Relaxed structures: Au4Ag

The outermost plane of Au on both faces of a (001) film of Au4Ag was replaced by Li, Ni or Pt. The film has 5 atoms in its cell. They relaxed, at the in-plane lattice that an earlier step gave it.

A (001) film of Au4Ag, about 7 Å thick ({110} on the underlying cubic axes), relaxed in PBE (VASP) (doubtful):
5
Lattice="4.1761 0 0 0 2.9113 0 0 0 18.8767" pbc="T T F"
Au 2.088 1.456 6.603
Au 0 0 7.92
Ag 2.088 1.456 9.438
Au 0 0 10.957
Au 2.088 1.456 12.273

A (001) film of Au4Ag, about 7 Å thick ({110} on the underlying cubic axes), with Li for the outermost Au, relaxed in PBE (VASP):
5
Lattice="4.1761 0 0 0 2.9113 0 0 0 18.6555" pbc="T T F"
Li 2.088 1.456 6.699
Au 0 0 7.72
Ag 2.088 1.456 9.328
Au 0 0 10.935
Li 2.088 1.456 11.957

A (001) film of Au4Ag, about 7 Å thick ({110} on the underlying cubic axes), with Ni for the outermost Au, spin-polarized, relaxed in PBE (VASP):
5
Lattice="4.1761 0 0 0 2.9113 0 0 0 18.6555" pbc="T T F"
Ni 2.088 1.456 6.808
Au 0 0 7.4
Ag 2.088 1.456 9.328
Au 0 0 11.256
Ni 2.088 1.456 11.848

A (001) film of Au4Ag, about 7 Å thick ({110} on the underlying cubic axes), with Pt for the outermost Au, relaxed in PBE (VASP) (doubtful):
5
Lattice="4.1761 0 0 0 2.9113 0 0 0 18.6555" pbc="T T F"
Pt 2.088 1.456 6.642
Au 0 0 7.358
Ag 2.088 1.456 9.328
Au 0 0 11.298
Pt 2.088 1.456 12.014
